Relaxed structures: Co2ZrSi2

The amount of In in Co2ZrSi2 was varied, by putting it in place of one Co atom in cells of 25 and 10 atoms. In each cell the atoms and the lattice relaxed.

Co2ZrSi2 (I4/mmm), relaxed in WC (GPAW):
{"group": "I4/mmm", "cell": {"a": 3.714, "c": 9.614}, "sites": [["Co", "4d", 0, 0.5, 0.25], ["Si", "4e", 0, 0, 0.3782], ["Zr", "2a", 0, 0, 0]]}

In substituting for Co in Co2ZrSi2 (I4/mmm), 10% In, relaxed in r2SCAN (our DFT code):
{"group": "I-4", "cell": {"a": 8.394, "c": 9.791}, "sites": [["Co", "2d", 0, 0.5, 0.75], ["Co", "8g", 0.0987, 0.7996, 0.2535], ["Co", "8g", 0.0997, 0.7992, 0.7459], ["In", "2c", 0, 0.5, 0.25], ["Si", "4e", 0, 0, 0.3778], ["Si", "8g", 0.0999, 0.297, 0.8724], ["Si", "8g", 0.1092, 0.2794, 0.1104], ["Zr", "2a", 0, 0, 0], ["Zr", "8g", 0.097, 0.2999, 0.507]]}

In substituting for Co in Co2ZrSi2 (I4/mmm), 10% In, relaxed in PBEsol (our DFT code):
{"group": "I-4", "cell": {"a": 8.36, "c": 9.761}, "sites": [["Co", "2d", 0, 0.5, 0.75], ["Co", "8g", 0.0984, 0.7992, 0.2535], ["Co", "8g", 0.0996, 0.7992, 0.7454], ["In", "2c", 0, 0.5, 0.25], ["Si", "4e", 0, 0, 0.3783], ["Si", "8g", 0.0995, 0.2969, 0.8727], ["Si", "8g", 0.1094, 0.2791, 0.1103], ["Zr", "2a", 0, 0, 0], ["Zr", "8g", 0.0971, 0.2999, 0.5067]]}

In substituting for Co in Co2ZrSi2 (I4/mmm), 10% In, relaxed in N12 (VASP):
{"group": "I-4", "cell": {"a": 8.359, "c": 9.76}, "sites": [["Co", "2d", 0, 0.5, 0.75], ["Co", "8g", 0.0981, 0.7987, 0.2531], ["Co", "8g", 0.0996, 0.7994, 0.7457], ["In", "2c", 0, 0.5, 0.25], ["Si", "4e", 0, 0, 0.3789], ["Si", "8g", 0.0996, 0.2972, 0.8733], ["Si", "8g", 0.1094, 0.2795, 0.1092], ["Zr", "2a", 0, 0, 0], ["Zr", "8g", 0.0976, 0.2997, 0.5065]]}

In substituting for Co in Co2ZrSi2 (I4/mmm), 10% In, relaxed in HSE06 (our DFT code):
{"group": "I-4", "cell": {"a": 8.356, "c": 9.755}, "sites": [["Co", "2d", 0, 0.5, 0.75], ["Co", "8g", 0.0996, 0.7998, 0.2533], ["Co", "8g", 0.1, 0.7993, 0.746], ["In", "2c", 0, 0.5, 0.25], ["Si", "4e", 0, 0, 0.3769], ["Si", "8g", 0.0995, 0.2973, 0.8717], ["Si", "8g", 0.1091, 0.2788, 0.1108], ["Zr", "2a", 0, 0, 0], ["Zr", "8g", 0.097, 0.2995, 0.5071]]}

In substituting for Co in Co2ZrSi2 (I4/mmm), 10% In, relaxed in HSEsol (our DFT code):
{"group": "I-4", "cell": {"a": 8.297, "c": 9.692}, "sites": [["Co", "2d", 0, 0.5, 0.75], ["Co", "8g", 0.0994, 0.7997, 0.2533], ["Co", "8g", 0.1, 0.7993, 0.7458], ["In", "2c", 0, 0.5, 0.25], ["Si", "4e", 0, 0, 0.3767], ["Si", "8g", 0.0994, 0.2971, 0.8715], ["Si", "8g", 0.1092, 0.2787, 0.1111], ["Zr", "2a", 0, 0, 0], ["Zr", "8g", 0.097, 0.2998, 0.5068]]}

In substituting for Co in Co2ZrSi2 (I4/mmm), 10% In, relaxed in LDA (CP2K):
{"group": "I-4", "cell": {"a": 8.3, "c": 9.666}, "sites": [["Co", "2d", 0, 0.5, 0.75], ["Co", "8g", 0.0983, 0.799, 0.2535], ["Co", "8g", 0.0991, 0.7992, 0.7454], ["In", "2c", 0, 0.5, 0.25], ["Si", "4e", 0, 0, 0.3783], ["Si", "8g", 0.0998, 0.2971, 0.8725], ["Si", "8g", 0.1097, 0.2785, 0.1101], ["Zr", "2a", 0, 0, 0], ["Zr", "8g", 0.097, 0.2998, 0.507]]}

In substituting for Co in Co2ZrSi2 (I4/mmm), 25% In, relaxed in r2SCAN (our DFT code):
10
Lattice="3.7731 -3.7731 0 3.7571 3.7571 0 1.8865 -1.8865 5.1161" pbc="T T T"
Zr 0.04 0.04 0
Zr 3.725 -0.048 0
Si 5.845 -1.886 1.157
Si 5.45 1.862 1.157
In 3.769 -1.891 2.558
Co 1.883 -0.004 2.558
Co 5.648 -0.012 2.558
Co 3.761 1.875 2.558
Si 7.522 -0.209 3.959
Si 3.773 0.185 3.959

In substituting for Co in Co2ZrSi2 (I4/mmm), 25% In, relaxed in PBEsol (our DFT code):
10
Lattice="3.754 -3.754 0 3.7366 3.7366 0 1.877 -1.877 5.1052" pbc="T T T"
Zr 0.039 0.039 0
Zr 3.706 -0.048 0
Si 5.817 -1.879 1.152
Si 5.419 1.853 1.152
In 3.75 -1.881 2.553
Co 1.873 -0.004 2.553
Co 5.618 -0.013 2.553
Co 3.741 1.864 2.553
Si 7.484 -0.212 3.953
Si 3.752 0.186 3.953

In substituting for Co in Co2ZrSi2 (I4/mmm), 25% In, relaxed in N12 (VASP):
10
Lattice="3.7515 -3.7515 0 3.7354 3.7354 0 1.8757 -1.8757 5.1059" pbc="T T T"
Zr 0.03 0.03 0
Zr 3.713 -0.038 0
Si 5.812 -1.881 1.143
Si 5.418 1.857 1.143
In 3.747 -1.88 2.553
Co 1.872 -0.004 2.553
Co 5.615 -0.012 2.553
Co 3.739 1.864 2.553
Si 7.484 -0.209 3.963
Si 3.747 0.185 3.963

In substituting for Co in Co2ZrSi2 (I4/mmm), 25% In, relaxed in WC (GPAW):
10
Lattice="3.7627 -3.7627 0 3.7452 3.7452 0 1.8814 -1.8814 5.117" pbc="T T T"
Zr 0.039 0.039 0
Zr 3.715 -0.047 0
Si 5.828 -1.884 1.152
Si 5.434 1.857 1.152
In 3.758 -1.886 2.559
Co 1.877 -0.004 2.559
Co 5.631 -0.013 2.559
Co 3.75 1.868 2.559
Si 7.501 -0.21 3.965
Si 3.76 0.184 3.965

In substituting for Co in Co2ZrSi2 (I4/mmm), 25% In, relaxed in HSE06 (our DFT code):
10
Lattice="3.7569 -3.7569 0 3.741 3.741 0 1.8784 -1.8784 5.0969" pbc="T T T"
Zr 3.704 -0.053 0
Zr 0.045 0.045 0
Si 5.826 -1.877 1.156
Si 5.421 1.854 1.156
In 3.753 -1.882 2.548
Co 1.874 -0.004 2.548
Co 5.623 -0.012 2.548
Co 3.745 1.867 2.548
Si 7.489 -0.214 3.941
Si 3.758 0.19 3.941

In substituting for Co in Co2ZrSi2 (I4/mmm), 25% In, relaxed in HSEsol (our DFT code):
10
Lattice="3.729 -3.729 0 3.7128 3.7128 0 1.8645 -1.8645 5.0648" pbc="T T T"
Zr 3.675 -0.054 0
Zr 0.046 0.046 0
Si 5.783 -1.863 1.151
Si 5.38 1.839 1.151
In 3.725 -1.869 2.532
Co 1.86 -0.004 2.532
Co 5.581 -0.012 2.532
Co 3.717 1.852 2.532
Si 7.432 -0.213 3.914
Si 3.73 0.189 3.914

In substituting for Co in Co2ZrSi2 (I4/mmm), 25% In, relaxed in LDA (CP2K):
10
Lattice="3.7323 -3.7323 0 3.7132 3.7132 0 1.8661 -1.8661 5.0507" pbc="T T T"
Zr 0.037 0.037 0
Zr 3.686 -0.047 0
Si 5.786 -1.87 1.14
Si 5.382 1.842 1.14
In 3.728 -1.871 2.525
Co 1.861 -0.005 2.525
Co 5.584 -0.014 2.525
Co 3.718 1.852 2.525
Si 7.44 -0.216 3.911
Si 3.728 0.188 3.911
